Relaxed structures: CaPdBi2O6

In CaPdBi2O6, every Bi atom was replaced by P, As or Sb. Each began in the structure of CaPdBi2O6, and the atoms and the lattice relaxed within its symmetry.

CaPdBi2O6 (R3), relaxed in PBEsol (our DFT code):
{"group": "R3", "cell": {"a": 5.763, "c": 14.425}, "sites": [["Bi", "3a", 0, 0, 0.2256], ["Bi", "3a", 0, 0, 0.7318], ["Ca", "3a", 0, 0, 0.0056], ["O", "9b", 0.0036, 0.409, 0.7818], ["O", "9b", 0.0447, 0.7607, 0.6059], ["Pd", "3a", 0, 0, 0.5195]]}

CaPdBi2O6 (R3), relaxed in WC (SIESTA):
{"group": "R3", "cell": {"a": 5.793, "c": 14.386}, "sites": [["Bi", "3a", 0, 0, 0.2646], ["Bi", "3a", 0, 0, 0.7704], ["Ca", "3a", 0, 0, 0.9941], ["O", "9b", 0.0757, 0.3349, 0.5529], ["O", "9b", 0.0942, 0.7134, 0.0618], ["Pd", "3a", 0, 0, 0.4816]]}

CaPdP2O6 (R3), unstable to distortion according to a learned potential, relaxed in r2SCAN (our DFT code):
{"group": "R3", "cell": {"a": 5.733, "c": 15.815}, "sites": [["Ca", "3a", 0, 0, 0.9174], ["O", "9b", 0.0432, 0.7655, 0.6513], ["O", "9b", 0.1022, 0.3874, 0.8297], ["P", "3a", 0, 0, 0.1643], ["P", "3a", 0, 0, 0.6302], ["Pd", "3a", 0, 0, 0.4905]]}

CaPdP2O6 (R3), unstable to distortion according to a learned potential, relaxed in WC (SIESTA):
{"group": "R3", "cell": {"a": 5.598, "c": 15.063}, "sites": [["Ca", "3a", 0, 0, 0.0752], ["O", "9b", 0.0034, 0.7327, 0.3469], ["O", "9b", 0.0421, 0.4272, 0.5064], ["P", "3a", 0, 0, 0.3707], ["P", "3a", 0, 0, 0.8308], ["Pd", "3a", 0, 0, 0.5177]]}

CaPdAs2O6 (R3), relaxed in PBEsol (GPAW) (doubtful):
{"group": "R3", "cell": {"a": 5.659, "c": 16.178}, "sites": [["As", "3a", 0, 0, 0.1937], ["As", "3a", 0, 0, 0.6865], ["Ca", "3a", 0, 0, 0.0155], ["O", "9b", 0.0229, 0.547, 0.7949], ["O", "9b", 0.0452, 0.4872, 0.2795], ["Pd", "3a", 0, 0, 0.5266]]}

CaPdAs2O6 (R3), relaxed in r2SCAN (our DFT code):
{"group": "R3", "cell": {"a": 5.676, "c": 16.424}, "sites": [["As", "3a", 0, 0, 0.317], ["As", "3a", 0, 0, 0.808], ["Ca", "3a", 0, 0, 0.9835], ["O", "9b", 0.1782, 0.3569, 0.5373], ["O", "9b", 0.1888, 0.8107, 0.0537], ["Pd", "3a", 0, 0, 0.4728]]}

CaPdAs2O6 (R3), relaxed in WC (SIESTA):
{"group": "R3", "cell": {"a": 5.659, "c": 15.318}, "sites": [["As", "3a", 0, 0, 0.3013], ["As", "3a", 0, 0, 0.8027], ["Ca", "3a", 0, 0, 0.9928], ["O", "9b", 0.1063, 0.7502, 0.5422], ["O", "9b", 0.1093, 0.3913, 0.052], ["Pd", "3a", 0, 0, 0.4753]]}

CaPdSb2O6 (R3), relaxed in r2SCAN (our DFT code) (doubtful: this method may have relaxed the cell to another structure than the given one):
{"group": "R3", "cell": {"a": 5.866, "c": 15.354}, "sites": [["Ca", "3a", 0, 0, 0.9922], ["O", "9b", 0.1563, 0.349, 0.5431], ["O", "9b", 0.1702, 0.7897, 0.0554], ["Pd", "3a", 0, 0, 0.4757], ["Sb", "3a", 0, 0, 0.2953], ["Sb", "3a", 0, 0, 0.7957]]}

CaPdSb2O6 (R3), relaxed in WC (SIESTA):
{"group": "R3", "cell": {"a": 5.782, "c": 14.274}, "sites": [["Ca", "3a", 0, 0, 0.9998], ["O", "9b", 0.0813, 0.3471, 0.5498], ["O", "9b", 0.0947, 0.7028, 0.0569], ["Pd", "3a", 0, 0, 0.4807], ["Sb", "3a", 0, 0, 0.2732], ["Sb", "3a", 0, 0, 0.7807]]}

CaPdSb2O6 (R3), held on the lattice of CaPdBi2O6, relaxed in PBEsol (our DFT code):
{"group": "R3", "cell": {"a": 5.763, "c": 14.425}, "sites": [["Ca", "3a", 0, 0, 0.001], ["O", "9b", 0.0166, 0.4312, 0.7858], ["O", "9b", 0.0519, 0.7758, 0.6116], ["Pd", "3a", 0, 0, 0.5213], ["Sb", "3a", 0, 0, 0.212], ["Sb", "3a", 0, 0, 0.719]]}

CaPdSb2O6 (R3), held on the lattice of CaPdBi2O6, relaxed in r2SCAN (our DFT code):
{"group": "R3", "cell": {"a": 5.8, "c": 14.468}, "sites": [["Ca", "3a", 0, 0, 0.9992], ["O", "9b", 0.1129, 0.3522, 0.5466], ["O", "9b", 0.1237, 0.7338, 0.0541], ["Pd", "3a", 0, 0, 0.4783], ["Sb", "3a", 0, 0, 0.2841], ["Sb", "3a", 0, 0, 0.7907]]}

CaPdSb2O6 (R3), held on the lattice of CaPdBi2O6, relaxed in WC (SIESTA):
{"group": "R3", "cell": {"a": 5.792, "c": 14.389}, "sites": [["Ca", "3a", 0, 0, 0.0006], ["O", "9b", 0.0136, 0.4159, 0.7841], ["O", "9b", 0.0378, 0.7627, 0.6098], ["Pd", "3a", 0, 0, 0.5197], ["Sb", "3a", 0, 0, 0.2181], ["Sb", "3a", 0, 0, 0.7254]]}
